Relaxed structures: PbCd3Se3Te

One point defect at a time was put into PbCd3Se3Te: Se vacancy (next to 3 Cd and 1 Pb); Cd vacancy (next to 2 Se and 2 Te); Pb-on-Cd antisite (next to 2 Se and 2 Te). The perfect cell has 32 atoms. Its lattice was held, and the atoms relaxed.

A neutral Se vacancy (next to 3 Cd and 1 Pb) in PbCd3Se3Te (Pmm2), 32-atom cell, relaxed in HSE06:
31
Lattice="-8.9776 0 -6.4493 8.9776 0 -6.4493 0 -9.1667 -6.4493" pbc="T T T"
Pb 2.244 -8.98 -16.172
Pb -2.337 -9.162 -16.019
Te 0.17 -4.598 -14.71
Se 0.059 -9.165 -14.316
Se 4.43 -9.165 -14.316
Se -4.614 -9.035 -14.002
Cd -0.033 -6.785 -12.892
Cd 4.522 -6.785 -12.892
Cd 0.068 -2.338 -12.864
Cd -4.817 -6.694 -12.603
Se -2.333 -6.806 -11.369
Se 2.244 -6.785 -11.379
Se 6.822 -6.806 -11.369
Se -2.22 -2.395 -11.409
Se 2.244 -2.334 -11.235
Cd -6.733 -5.122 -10.515
Cd -2.304 -4.594 -9.836
Cd 2.244 -4.615 -9.827
Cd 6.792 -4.594 -9.836
Pb -2.152 -9.162 -9.57
Te -4.659 -4.598 -8.261
Te -0.013 -4.609 -8.115
Te 4.501 -4.609 -8.115
Se 0.126 -9.035 -7.553
Cd -4.556 -2.338 -6.414
Cd 0.034 -2.327 -6.413
Cd 4.455 -2.327 -6.413
Cd 0.328 -6.694 -6.154
Se -2.269 -2.395 -4.96
Se 2.244 -2.517 -4.919
Pb 2.244 -0.03 -3.076

A neutral Se vacancy (next to 3 Cd and 1 Pb) in PbCd3Se3Te (Pmm2), 32-atom cell, relaxed in PBEsol:
31
Lattice="-8.8827 0 -6.3751 8.8827 0 -6.3751 0 -9.076 -6.3751" pbc="T T T"
Pb 2.221 -8.866 -16.039
Pb -2.343 -9.07 -15.844
Te 0.171 -4.555 -14.555
Se 0.044 -9.074 -14.172
Se 4.397 -9.074 -14.172
Se -4.571 -8.896 -13.802
Cd -0.061 -6.732 -12.747
Cd 4.502 -6.732 -12.747
Cd 0.084 -2.29 -12.737
Cd -4.931 -6.607 -12.368
Se -2.361 -6.753 -11.261
Se 6.802 -6.753 -11.261
Se 2.221 -6.732 -11.263
Se -2.182 -2.379 -11.292
Se 2.221 -2.323 -11.108
Cd -6.662 -5.048 -10.339
Cd -2.265 -4.568 -9.738
Cd 2.221 -4.585 -9.705
Cd 6.706 -4.568 -9.738
Pb -2.098 -9.07 -9.469
Te -4.613 -4.555 -8.18
Te -0.013 -4.6 -8.007
Te 4.454 -4.6 -8.007
Se 0.129 -8.896 -7.427
Cd -4.525 -2.29 -6.362
Cd 0.024 -2.312 -6.361
Cd 4.417 -2.312 -6.361
Cd 0.49 -6.607 -5.993
Se 2.221 -2.49 -4.866
Se -2.259 -2.379 -4.917
Pb 2.221 -0.028 -3.035

A neutral Se vacancy (next to 3 Cd and 1 Pb) in PbCd3Se3Te (Pmm2), 32-atom cell, relaxed in r2SCAN:
31
Lattice="-8.9578 0 -6.4403 8.9578 0 -6.4403 0 -9.1536 -6.4403" pbc="T T T"
Pb 2.239 -8.964 -16.178
Pb -2.359 -9.146 -16.002
Te 0.168 -4.589 -14.7
Se -4.618 -8.988 -13.942
Cd -0.053 -6.783 -12.877
Cd 4.532 -6.783 -12.877
Cd 0.08 -2.317 -12.854
Cd -4.932 -6.664 -12.519
Se -2.365 -6.808 -11.37
Se 2.239 -6.789 -11.377
Se 6.844 -6.808 -11.37
Se -2.206 -2.394 -11.405
Se 2.239 -2.343 -11.209
Cd -6.718 -5.09 -10.476
Cd -2.29 -4.6 -9.843
Cd 2.239 -4.628 -9.807
Cd 6.768 -4.6 -9.843
Pb -2.12 -9.146 -9.561
Te -4.647 -4.589 -8.259
Te -0.017 -4.631 -8.098
Te 4.496 -4.631 -8.098
Se 0.049 -0.001 -7.875
Se 4.43 -0.001 -7.875
Se 0.139 -8.988 -7.502
Cd -4.559 -2.317 -6.414
Cd 0.026 -2.331 -6.423
Cd 4.453 -2.331 -6.423
Cd 0.454 -6.664 -6.078
Se -2.273 -2.394 -4.965
Se 2.239 -2.506 -4.927
Pb 2.239 -0.029 -3.056

A neutral Cd vacancy (next to 2 Se and 2 Te) in PbCd3Se3Te (Pmm2), 32-atom cell, relaxed in HSE06:
{"group": "Fmm2", "cell": {"a": 17.955, "b": 18.333, "c": 12.899}, "sites": [["Cd", "4a", 0, 0, 0.1071], ["Cd", "8d", 0.2312, 0, 0.6123], ["Cd", "16e", 0.1228, 0.1134, 0.3696], ["Cd", "16e", 0.1256, 0.1199, 0.8851], ["Pb", "8b", 0.25, 0.25, 0.1355], ["Pb", "8c", 0, 0.2354, 0.6311], ["Se", "8c", 0, 0.0656, 0.4798], ["Se", "8c", 0, 0.1289, 0.0078], ["Se", "16e", 0.1157, 0.2465, 0.277], ["Se", "16e", 0.2435, 0.122, 0.4935], ["Te", "8d", 0.1107, 0, 0.7506], ["Te", "8d", 0.1325, 0, 0.2245]]}

A neutral Cd vacancy (next to 2 Se and 2 Te) in PbCd3Se3Te (Pmm2), 32-atom cell, relaxed in PBEsol:
{"group": "Fmm2", "cell": {"a": 17.765, "b": 18.152, "c": 12.75}, "sites": [["Cd", "4a", 0, 0, 0.1075], ["Cd", "8d", 0.2314, 0, 0.6122], ["Cd", "16e", 0.1203, 0.114, 0.372], ["Cd", "16e", 0.1257, 0.1198, 0.8832], ["Pb", "8b", 0.25, 0.25, 0.1355], ["Pb", "8c", 0, 0.2335, 0.6268], ["Se", "8c", 0, 0.0678, 0.4889], ["Se", "8c", 0, 0.129, 0.0064], ["Se", "16e", 0.1152, 0.2468, 0.2764], ["Se", "16e", 0.2439, 0.1219, 0.4926], ["Te", "8d", 0.108, 0, 0.7472], ["Te", "8d", 0.1322, 0, 0.2263]]}

A neutral Cd vacancy (next to 2 Se and 2 Te) in PbCd3Se3Te (Pmm2), 32-atom cell, relaxed in r2SCAN:
{"group": "Fmm2", "cell": {"a": 17.916, "b": 18.307, "c": 12.881}, "sites": [["Cd", "4a", 0, 0, 0.1068], ["Cd", "8d", 0.2306, 0, 0.6112], ["Cd", "16e", 0.1217, 0.1135, 0.3698], ["Cd", "16e", 0.1257, 0.1201, 0.885], ["Pb", "8b", 0.25, 0.25, 0.1361], ["Pb", "8c", 0, 0.2339, 0.6295], ["Se", "8c", 0, 0.0664, 0.4828], ["Se", "8c", 0, 0.1293, 0.0078], ["Se", "16e", 0.1152, 0.2467, 0.2773], ["Se", "16e", 0.2432, 0.1223, 0.493], ["Te", "8d", 0.1102, 0, 0.7502], ["Te", "8d", 0.1328, 0, 0.2241]]}

A neutral Pb-on-Cd antisite (next to 2 Se and 2 Te) in PbCd3Se3Te (Pmm2), 32-atom cell, relaxed in HSE06:
{"group": "Fmm2", "cell": {"a": 17.955, "b": 18.333, "c": 12.899}, "sites": [["Cd", "4a", 0, 0, 0.1101], ["Cd", "8d", 0.249, 0, 0.1154], ["Cd", "16e", 0.1265, 0.123, 0.882], ["Cd", "16e", 0.1276, 0.1264, 0.3762], ["Pb", "4a", 0, 0, 0.5916], ["Pb", "8b", 0.25, 0.25, 0.1255], ["Pb", "8c", 0, 0.2434, 0.1352], ["Se", "8c", 0, 0.1177, 0.9916], ["Se", "8c", 0, 0.1411, 0.4819], ["Se", "16e", 0.1303, 0.2472, 0.7738], ["Se", "16e", 0.2492, 0.1163, 0.4942], ["Te", "8d", 0.1231, 0, 0.2475], ["Te", "8d", 0.1268, 0, 0.7495]]}

A neutral Pb-on-Cd antisite (next to 2 Se and 2 Te) in PbCd3Se3Te (Pmm2), 32-atom cell, relaxed in PBEsol:
{"group": "Fmm2", "cell": {"a": 17.765, "b": 18.152, "c": 12.75}, "sites": [["Cd", "4a", 0, 0, 0.1096], ["Cd", "8d", 0.2496, 0, 0.1176], ["Cd", "16e", 0.1264, 0.1225, 0.882], ["Cd", "16e", 0.1278, 0.1261, 0.3763], ["Pb", "4a", 0, 0, 0.5859], ["Pb", "8b", 0.25, 0.25, 0.1235], ["Pb", "8c", 0, 0.2429, 0.1376], ["Se", "8c", 0, 0.118, 0.9919], ["Se", "8c", 0, 0.1435, 0.4808], ["Se", "16e", 0.1313, 0.2471, 0.7748], ["Se", "16e", 0.2495, 0.1155, 0.4942], ["Te", "8d", 0.1229, 0, 0.2478], ["Te", "8d", 0.1247, 0, 0.7485]]}

A neutral Pb-on-Cd antisite (next to 2 Se and 2 Te) in PbCd3Se3Te (Pmm2), 32-atom cell, relaxed in r2SCAN:
{"group": "Fmm2", "cell": {"a": 17.916, "b": 18.307, "c": 12.881}, "sites": [["Cd", "4a", 0, 0, 0.1095], ["Cd", "8d", 0.2483, 0, 0.1173], ["Cd", "16e", 0.1264, 0.1222, 0.8811], ["Cd", "16e", 0.1276, 0.1271, 0.3776], ["Pb", "4a", 0, 0, 0.5856], ["Pb", "8b", 0.25, 0.25, 0.1235], ["Pb", "8c", 0, 0.2412, 0.1378], ["Se", "8c", 0, 0.1173, 0.9905], ["Se", "8c", 0, 0.1447, 0.483], ["Se", "16e", 0.1316, 0.2469, 0.7744], ["Se", "16e", 0.2498, 0.1153, 0.494], ["Te", "8d", 0.1223, 0, 0.2494], ["Te", "8d", 0.1251, 0, 0.7468]]}
